Relaxed structures: Y2ScAlO6

One point defect at a time was put into Y2ScAlO6: Al vacancy; Sc vacancy; Y vacancy. The perfect cell has 40 atoms. Its lattice was held, and the atoms relaxed.

A neutral Al vacancy in Y2ScAlO6 (R-3), 40-atom cell, spin-polarized, relaxed in r2SCAN (VASP):
{"group": "R-3", "cell": {"a": 10.965, "c": 13.076}, "sites": [["Al", "9e", 0, 0.5, 0], ["O", "18f", 0.0031, 0.7087, 0.7352], ["O", "18f", 0.0057, 0.8104, 0.2536], ["O", "18f", 0.0219, 0.8495, 0.9204], ["O", "18f", 0.0601, 0.1921, 0.428], ["Sc", "3b", 0, 0, 0.5], ["Sc", "9d", 0, 0.5, 0.5], ["Y", "6c", 0, 0, 0.1936], ["Y", "18f", 0.0196, 0.506, 0.2603]]}

A neutral Al vacancy in Y2ScAlO6 (R-3), 40-atom cell, spin-polarized, relaxed in PBEsol (VASP):
{"group": "R-3", "cell": {"a": 10.933, "c": 13.04}, "sites": [["Al", "9e", 0, 0.5, 0], ["O", "18f", 0.0046, 0.7082, 0.7337], ["O", "18f", 0.0055, 0.812, 0.2535], ["O", "18f", 0.023, 0.8486, 0.9205], ["O", "18f", 0.0597, 0.1925, 0.4291], ["Sc", "3b", 0, 0, 0.5], ["Sc", "9d", 0, 0.5, 0.5], ["Y", "6c", 0, 0, 0.1876], ["Y", "18f", 0.0176, 0.506, 0.2619]]}

A neutral Sc vacancy in Y2ScAlO6 (R-3), 40-atom cell, spin-polarized, relaxed in r2SCAN (VASP):
{"group": "R-3", "cell": {"a": 10.965, "c": 13.076}, "sites": [["Al", "3a", 0, 0, 0], ["Al", "9e", 0, 0.5, 0], ["O", "18f", 0.0007, 0.1951, 0.7355], ["O", "18f", 0.0059, 0.7123, 0.735], ["O", "18f", 0.0187, 0.8674, 0.9142], ["O", "18f", 0.06, 0.2127, 0.4364], ["Sc", "9d", 0, 0.5, 0.5], ["Y", "6c", 0, 0, 0.2237], ["Y", "18f", 0.0179, 0.5055, 0.2552]]}

A neutral Sc vacancy in Y2ScAlO6 (R-3), 40-atom cell, spin-polarized, relaxed in PBEsol (VASP):
{"group": "R-3", "cell": {"a": 10.933, "c": 13.04}, "sites": [["Al", "3a", 0, 0, 0], ["Al", "9e", 0, 0.5, 0], ["O", "18f", 0.003, 0.1954, 0.7346], ["O", "18f", 0.0067, 0.7117, 0.7351], ["O", "18f", 0.0173, 0.8661, 0.9134], ["O", "18f", 0.061, 0.2131, 0.4368], ["Sc", "9d", 0, 0.5, 0.5], ["Y", "6c", 0, 0, 0.223], ["Y", "18f", 0.0194, 0.5071, 0.2552]]}

A neutral Y vacancy in Y2ScAlO6 (R-3), 40-atom cell, spin-polarized, relaxed in r2SCAN (VASP):
{"group": "R3", "cell": {"a": 10.965, "c": 13.076}, "sites": [["Al", "3a", 0, 0, 0.001], ["Al", "9b", 0.1627, 0.336, 0.3384], ["O", "9b", 0.0019, 0.2013, 0.7408], ["O", "9b", 0.0095, 0.2983, 0.2507], ["O", "9b", 0.0171, 0.794, 0.2526], ["O", "9b", 0.0241, 0.8707, 0.9083], ["O", "9b", 0.0341, 0.669, 0.4044], ["O", "9b", 0.0504, 0.1936, 0.4283], ["O", "9b", 0.1667, 0.0346, 0.069], ["O", "9b", 0.181, 0.133, 0.5808], ["Sc", "3a", 0, 0, 0.4911], ["Sc", "9b", 0.1665, 0.3372, 0.8344], ["Y", "3a", 0, 0, 0.7686], ["Y", "9b", 0.0071, 0.5022, 0.2592], ["Y", "9b", 0.1631, 0.3337, 0.1016]]}

A neutral Y vacancy in Y2ScAlO6 (R-3), 40-atom cell, spin-polarized, relaxed in PBEsol (VASP):
{"group": "R3", "cell": {"a": 10.933, "c": 13.04}, "sites": [["Al", "3a", 0, 0, 0.999], ["Al", "9b", 0.1635, 0.3347, 0.3378], ["O", "9b", 0.0036, 0.2025, 0.7401], ["O", "9b", 0.0091, 0.2991, 0.25], ["O", "9b", 0.0203, 0.7915, 0.2477], ["O", "9b", 0.0217, 0.8696, 0.9065], ["O", "9b", 0.0332, 0.668, 0.405], ["O", "9b", 0.0505, 0.1939, 0.4295], ["O", "9b", 0.1679, 0.0349, 0.0671], ["O", "9b", 0.1756, 0.1282, 0.5835], ["Sc", "3a", 0, 0, 0.49], ["Sc", "9b", 0.1692, 0.83, 0.8366], ["Y", "3a", 0, 0, 0.7665], ["Y", "9b", 0.0018, 0.497, 0.772], ["Y", "9b", 0.0087, 0.5036, 0.2612]]}
